Orthorhombic HfTiCu from first principles

This crystal was derived from Ti2Cu (I4/mmm) by making a 2 + 2 superlattice of Ti and Hf (110) planes.

Structure relaxed by r2SCAN in our DFT code. Also run on that structure: the hybrid HSE12s+SOC (our DFT code). Relaxed separately: the hybrid HSE06 (our DFT code) and PBEsol (our DFT code).

Computing times, on virtual CPUs of a shared AMD EPYC server
Method | k-points | One run
r2SCAN (our DFT code) | 7×7×4 | 2.5 min on 1 CPU
r2SCAN (GPAW) | 7×7×4 | not given
PBEsol (our DFT code) | 7×7×4 | 88 s on 1 CPU
MS0 (VASP) | 7×7×4 | not given
HSE12s+SOC (our DFT code) | 7×7×4 | 18 min on 16 CPUs
HSE06 (our DFT code) | 7×7×4 | 80 s on 12 CPUs
One run is the wall time to compute the 12-atom cell from scratch, at fixed geometry with those k-points, plus any analysis of its bands, orbitals and charges, which differs between methods.

HSE06 tends to make a metal's bands too wide and its moments too large, so a GGA is often nearer to measurement. HSE12s+SOC tends to make a metal's bands too wide and its moments too large, so a GGA is often nearer to measurement. HSE12s is a refit of the screened hybrid HSE06, with more exact exchange of half the range. The density of states is a broadened average over interpolated bands, and can be 20% or more from the value at the Fermi level itself.

Property | Method and value
Formation energy (eV/atom) | r2SCAN gives −0.117, HSE06 gives −0.095, PBEsol gives −0.119
Volume per atom (Å³) | r2SCAN gives 16.92, HSE06 gives 17.20, PBEsol gives 16.50
Bulk modulus (GPa) | PBEsol gives 132
Density of states within 0.4 eV of E_F (states/eV per atom) | r2SCAN gives 0.63, HSE06 gives 0.41, PBEsol gives 0.73, HSE12s+SOC gives 0.46
Shear modulus (GPa) | PBEsol gives 57
Debye temperature from elasticity (K) | PBEsol gives 315

It has no band gap in r2SCAN, and the states at the Fermi level are mainly Ti d and Hf d. It has none in HSE12s+SOC or HSE06 either.

At 0 K, PBEsol finds no imaginary vibration at the zone centre.

The crystal is orthorhombic (Cmme). Its primitive cell in fractional coordinates:
a, b, c = 4.31, 5.893, 8.587 Å; α, β, γ = 90°, 90°, 111.45°
Hf 0.6549 0.3099 0.0061
Hf 0.1549 0.3099 0.7439
Hf 0.3451 0.6901 0.0061
Hf 0.8451 0.6901 0.7439
Ti 0.6625 0.3251 0.4932
Ti 0.1625 0.3251 0.2568
Ti 0.3375 0.6749 0.4932
Ti 0.8375 0.6749 0.2568
Cu 0 0 0.0227
Cu 0 0 0.4873
Cu 0.5 0 0.2627
Cu 0.5 0 0.7273